Crystal record: CaSc2ZrO6 (I-42m)

CaSc2ZrO6 was derived from BaSc2ZrO6 (I-42m; itself made from LaAlO3 by substitution) by replacing Ba by Ca.

Structure relaxed by PBEsol in the program VASP. Relaxed separately: the machine-learned potential SevenNet-l3i5.

Computing times, on virtual CPUs of a shared server
Method | k-points | One run
PBEsol (VASP) | 6×6×6 | 2.4 min on 1 CPU
SevenNet-l3i5 | n/a | under 1 s on 1 CPU
One run is the wall time to compute the 10-atom cell from scratch, at fixed geometry with those k-points, plus any analysis of its bands, orbitals and charges, which differs between methods.

A machine-learned potential finds that this structure, once disturbed, distorts and gains at least 165 meV per atom.

The crystal is tetragonal, I-42m (No. 121), with a = 5.470 Å, c = 8.042 Å. Its sites are O 8i (0.336, 0.336, 0.293), 4c (0, 1/2, 0); Sc 4d (0, 1/2, 1/4); Zr 2a (0, 0, 0); Ca 2b (0, 0, 1/2). Zr has 4 O at 2.09 Å.

At 0 K, SevenNet-l3i5 finds it unstable, with imaginary vibration at the zone centre (down to 266i cm⁻¹).

Property | Method and value
Band gap (eV) | PBEsol gives 2.67
Formation energy (eV/atom) | PBEsol gives −3.264, SevenNet-l3i5 gives −3.140
Volume per atom (Å³) | PBEsol gives 12.03, SevenNet-l3i5 gives 12.46
Harmonic-mean hole mass (m_e) | PBEsol gives 1.07

In PBEsol the gap is direct; the valence edge is mainly O p; the conduction edge is mainly Zr d.